Crystal record: NaMg3ZnPAs2 (Pmm2)

NaMg3ZnPAs2 was derived from CsMg3ZnPAs2 (Pmm2) by replacing Cs by Na.

r2SCAN: meta-GGA DFT (our DFT code), gave the structure
HSE06: hybrid DFT (our DFT code), at the r2SCAN geometry
PBEsol: plane-wave DFT (our DFT code), relaxed for itself

Computing times, on virtual CPUs of a shared AMD EPYC server
Method | k-points | One run
r2SCAN (our DFT code) | 7×7×3 | 69 s on 1 CPU
PBEsol (our DFT code) | 7×7×3 | 32 s on 1 CPU
LAK (VASP) | 7×7×3 | not given
SCAN0 (VASP) | 4×4×2 | not given
HSE06 (our DFT code) | 4×4×2 | 1.8 min on 1 CPU
One run is the wall time to compute the 8-atom cell from scratch, at fixed geometry with those k-points, plus any analysis of its bands, orbitals and charges, which differs between methods.

A machine-learned potential finds that this structure, once disturbed, distorts and gains at least 32 meV per atom. The formation energy's elemental references include orthorhombic P.

data_NaMg3ZnPAs2
_symmetry_space_group_name_H-M 'Pmm2'
_symmetry_Int_Tables_number 25
_cell_length_a 4.206
_cell_length_b 4.354
_cell_length_c 9.907
_cell_angle_alpha 90
_cell_angle_beta 90
_cell_angle_gamma 90
loop_
_atom_site_label
_atom_site_fract_x
_atom_site_fract_y
_atom_site_fract_z
Mg1 0 0.5 0.3408
Mg2 0.5 0 0.3297
Mg3 0.5 0 0.658
P1 0 0 0.4968
Zn1 0 0.5 0.6673
As1 0.5 0.5 0.1885
As2 0.5 0.5 0.8007
Na1 0 0 0.0116

Property | Method and value
Band gap (eV) | r2SCAN gives 1.14, HSE06 gives 1.33, PBEsol gives 0.63
Formation energy (eV/atom) | r2SCAN gives −0.607, PBEsol gives −0.461
Volume per atom (Å³) | r2SCAN gives 22.68, PBEsol gives 22.11
Harmonic-mean electron mass (m_e) | r2SCAN gives 0.398, PBEsol gives 0.388

In r2SCAN the gap is indirect; the valence edge is mainly As p; the conduction edge is mainly Na s and Mg p. SCAN0 typically makes a semiconductor's gap 0.7 eV too wide. The hybrid SCAN0 in the program VASP disagrees on the band gap, giving 2.18 eV.

At 0 K, r2SCAN finds it unstable, with imaginary vibration at the zone centre (down to 51i cm⁻¹).